Relaxed structures: Ti4Si3Ge

Superlattices of Ti4Si3Ge and Ta4Si3Ge were built with (100) interfaces. Each has n planes of Ti and then n of Ta, and n was varied. Indices refer to the conventional cell of the ordered crystal (Pmmm). Each stands free: its atoms and lattice relaxed, so the two kinds of layer share one in-plane lattice. The two pure crystals are given unstrained, in the same structure.

Ta2Ti2Si3Ge (Pmm2), 2 + 2 superlattice, unstable to distortion according to a learned potential, relaxed in PBEsol (VASP):
{"group": "Pmm2", "cell": {"a": 4.546, "b": 7.472, "c": 7.144}, "sites": [["Ge", "1d", 0.5, 0.5, 0.0037], ["Ge", "1d", 0.5, 0.5, 0.4963], ["Si", "1a", 0, 0, 0.2523], ["Si", "1a", 0, 0, 0.7476], ["Si", "1b", 0, 0.5, 0.2572], ["Si", "1b", 0, 0.5, 0.7428], ["Si", "1c", 0.5, 0, 0.515], ["Si", "1c", 0.5, 0, 0.9851], ["Ta", "2g", 0, 0.2546, 0.9994], ["Ta", "2h", 0.5, 0.2301, 0.2504], ["Ti", "2g", 0, 0.25, 0.5002], ["Ti", "2h", 0.5, 0.2489, 0.75]]}
